Tetragonal Cd5S2Se2Te from first principles

The starting structure is that of CdSe (Fm-3m), with 2/5 of the Se replaced by S and 1/5 of the Se replaced by Te in one ordered arrangement.

How was it computed?
PBEsol: plane-wave DFT (VASP), gave the structure
PET-MAD-S 1.6: machine-learned potential, relaxed for itself

Computing times, on virtual CPUs of a shared server
Method | k-points | One run
PBEsol (VASP) | 8×8×8 | 4.3 min on 2 CPUs
SCAN (VASP) | 8×8×8 | 8.4 min on 8 CPUs
PET-MAD-S 1.6 | n/a | under 1 s on 1 CPU
One run is the wall time to compute the 10-atom cell from scratch, at fixed geometry with those k-points, plus any analysis of its bands, orbitals and charges, which differs between methods.

A machine-learned potential finds that this structure, once disturbed, distorts and gains at least 38 meV per atom. The density of states is a broadened average over interpolated bands, and can be 20% or more from the value at the Fermi level itself. The formation energy's elemental references include the S8 molecule.

Where are the atoms?
The crystal is tetragonal (I4mm). Its primitive cell in JSON:
{"lattice_angstrom": [[0.0, -3.9564, 0.0], [-3.9564, 0.0, 0.0], [1.9782, -1.9782, -14.3839]], "species": ["S", "S", "Se", "Se", "Cd", "Cd", "Cd", "Cd", "Cd", "Te"], "fractional": [[0.3048, 0.6952, 0.3905], [0.4943, 0.5057, 0.0115], [0.8999, 0.1001, 0.2002], [0.7071, 0.2929, 0.5858], [0.9949, 0.0051, 0.0101], [0.3973, 0.6027, 0.2054], [0.8015, 0.1985, 0.3969], [0.2117, 0.7883, 0.5766], [0.5847, 0.4153, 0.8306], [0.1038, 0.8962, 0.7924]]}

What is known of its stability?
At 0 K, PET-MAD-S 1.6 finds a vibration that is very soft or unstable.

What does the calculation predict?
Formation energy (eV/atom): PBEsol gives −0.419, PET-MAD-S 1.6 gives −0.615
Volume per atom (Å³): PBEsol gives 22.52, PET-MAD-S 1.6 gives 23.16
Bulk modulus (GPa): PET-MAD-S 1.6 gives 57
Density of states at E_F (states/eV per atom): PBEsol gives 0.14

It has no band gap in PBEsol.